Relaxed structures: HfZrN2O

A uniaxial stress strained HfZrN2O along [110]. Positive strain is tensile. The atoms and the rest of the lattice relaxed, so that the only stress is the imposed one.

HfZrN2O (I4mm), relaxed in BEEF-vdW (VASP):
{"group": "I4mm", "cell": {"a": 4.016, "c": 11.027}, "sites": [["Hf", "2a", 0, 0, 0.996], ["N", "4b", 0, 0.5, 0.0658], ["O", "2a", 0, 0, 0.8188], ["Zr", "2a", 0, 0, 0.6398]]}

HfZrN2O (I4mm), relaxed in LDA (SIESTA):
{"group": "I4mm", "cell": {"a": 3.951, "c": 10.873}, "sites": [["Hf", "2a", 0, 0, 0.9959], ["N", "4b", 0, 0.5, 0.0657], ["O", "2a", 0, 0, 0.8192], ["Zr", "2a", 0, 0, 0.64]]}

HfZrN2O (I4mm), +0.5% uniaxial strain along [110], relaxed in r2SCAN (VASP):
{"group": "Fmm2", "cell": {"a": 5.654, "b": 5.679, "c": 10.919}, "sites": [["Hf", "4a", 0, 0, 0.0054], ["N", "8b", 0.25, 0.25, 0.0744], ["O", "4a", 0, 0, 0.8281], ["Zr", "4a", 0, 0, 0.6482]]}

HfZrN2O (I4mm), +0.5% uniaxial strain along [110], relaxed in PBEsol (Quantum ESPRESSO):
{"group": "Fmm2", "cell": {"a": 5.638, "b": 5.663, "c": 10.914}, "sites": [["Hf", "4a", 0, 0, 0.0053], ["N", "8b", 0.25, 0.25, 0.075], ["O", "4a", 0, 0, 0.8271], ["Zr", "4a", 0, 0, 0.648]]}

HfZrN2O (I4mm), +0.5% uniaxial strain along [110], relaxed in BEEF-vdW (VASP):
{"group": "Fmm2", "cell": {"a": 5.681, "b": 5.707, "c": 11.0}, "sites": [["Hf", "4a", 0, 0, 0.0052], ["N", "8b", 0.25, 0.25, 0.0747], ["O", "4a", 0, 0, 0.8277], ["Zr", "4a", 0, 0, 0.6482]]}

HfZrN2O (I4mm), +0.5% uniaxial strain along [110], relaxed in LDA (SIESTA):
{"group": "Fmm2", "cell": {"a": 5.589, "b": 5.615, "c": 10.846}, "sites": [["Hf", "4a", 0, 0, 0.0051], ["N", "8b", 0.25, 0.25, 0.0745], ["O", "4a", 0, 0, 0.828], ["Zr", "4a", 0, 0, 0.6484]]}

HfZrN2O (I4mm), +1% uniaxial strain along [110], relaxed in r2SCAN (VASP):
{"group": "Fmm2", "cell": {"a": 5.657, "b": 5.708, "c": 10.891}, "sites": [["Hf", "4a", 0, 0, 0.0058], ["N", "8b", 0.25, 0.25, 0.0744], ["O", "4a", 0, 0, 0.8281], ["Zr", "4a", 0, 0, 0.6478]]}

HfZrN2O (I4mm), +1% uniaxial strain along [110], relaxed in PBEsol (Quantum ESPRESSO):
{"group": "Fmm2", "cell": {"a": 5.64, "b": 5.692, "c": 10.886}, "sites": [["Hf", "4a", 0, 0, 0.0057], ["N", "8b", 0.25, 0.25, 0.075], ["O", "4a", 0, 0, 0.8271], ["Zr", "4a", 0, 0, 0.6476]]}

HfZrN2O (I4mm), +1% uniaxial strain along [110], relaxed in BEEF-vdW (VASP):
{"group": "Fmm2", "cell": {"a": 5.684, "b": 5.736, "c": 10.972}, "sites": [["Hf", "4a", 0, 0, 0.0056], ["N", "8b", 0.25, 0.25, 0.0747], ["O", "4a", 0, 0, 0.8277], ["Zr", "4a", 0, 0, 0.6478]]}

HfZrN2O (I4mm), +1% uniaxial strain along [110], relaxed in LDA (SIESTA):
{"group": "Fmm2", "cell": {"a": 5.591, "b": 5.643, "c": 10.817}, "sites": [["Hf", "4a", 0, 0, 0.0055], ["N", "8b", 0.25, 0.25, 0.0745], ["O", "4a", 0, 0, 0.828], ["Zr", "4a", 0, 0, 0.648]]}

HfZrN2O (I4mm), +1.5% uniaxial strain along [110], relaxed in r2SCAN (VASP):
{"group": "Fmm2", "cell": {"a": 5.66, "b": 5.736, "c": 10.862}, "sites": [["Hf", "4a", 0, 0, 0.0062], ["N", "8b", 0.25, 0.25, 0.0744], ["O", "4a", 0, 0, 0.8281], ["Zr", "4a", 0, 0, 0.6474]]}

HfZrN2O (I4mm), +1.5% uniaxial strain along [110], relaxed in PBEsol (Quantum ESPRESSO):
{"group": "Fmm2", "cell": {"a": 5.643, "b": 5.72, "c": 10.858}, "sites": [["Hf", "4a", 0, 0, 0.0061], ["N", "8b", 0.25, 0.25, 0.075], ["O", "4a", 0, 0, 0.8271], ["Zr", "4a", 0, 0, 0.6472]]}

HfZrN2O (I4mm), +1.5% uniaxial strain along [110], relaxed in BEEF-vdW (VASP):
{"group": "Fmm2", "cell": {"a": 5.687, "b": 5.764, "c": 10.944}, "sites": [["Hf", "4a", 0, 0, 0.006], ["N", "8b", 0.25, 0.25, 0.0747], ["O", "4a", 0, 0, 0.8277], ["Zr", "4a", 0, 0, 0.6475]]}

HfZrN2O (I4mm), +1.5% uniaxial strain along [110], relaxed in LDA (SIESTA):
{"group": "Fmm2", "cell": {"a": 5.593, "b": 5.671, "c": 10.789}, "sites": [["Hf", "4a", 0, 0, 0.0059], ["N", "8b", 0.25, 0.25, 0.0745], ["O", "4a", 0, 0, 0.828], ["Zr", "4a", 0, 0, 0.6476]]}

HfZrN2O (I4mm), +1.5% uniaxial strain along [110], other dimensions held, relaxed in r2SCAN (VASP):
{"group": "Fmm2", "cell": {"a": 5.651, "b": 5.736, "c": 10.947}, "sites": [["Hf", "4a", 0, 0, 0.0055], ["N", "8b", 0.25, 0.25, 0.0744], ["O", "4a", 0, 0, 0.8282], ["Zr", "4a", 0, 0, 0.648]]}

HfZrN2O (I4mm), +1.5% uniaxial strain along [110], other dimensions held, relaxed in PBEsol (Quantum ESPRESSO):
{"group": "Fmm2", "cell": {"a": 5.635, "b": 5.72, "c": 10.942}, "sites": [["Hf", "4a", 0, 0, 0.0054], ["N", "8b", 0.25, 0.25, 0.075], ["O", "4a", 0, 0, 0.8271], ["Zr", "4a", 0, 0, 0.6479]]}

HfZrN2O (I4mm), +1.5% uniaxial strain along [110], other dimensions held, relaxed in BEEF-vdW (VASP):
{"group": "Fmm2", "cell": {"a": 5.679, "b": 5.764, "c": 11.028}, "sites": [["Hf", "4a", 0, 0, 0.0053], ["N", "8b", 0.25, 0.25, 0.0747], ["O", "4a", 0, 0, 0.8277], ["Zr", "4a", 0, 0, 0.6481]]}

HfZrN2O (I4mm), +1.5% uniaxial strain along [110], other dimensions held, relaxed in LDA (SIESTA):
{"group": "Fmm2", "cell": {"a": 5.587, "b": 5.671, "c": 10.873}, "sites": [["Hf", "4a", 0, 0, 0.0052], ["N", "8b", 0.25, 0.25, 0.0745], ["O", "4a", 0, 0, 0.828], ["Zr", "4a", 0, 0, 0.6483]]}
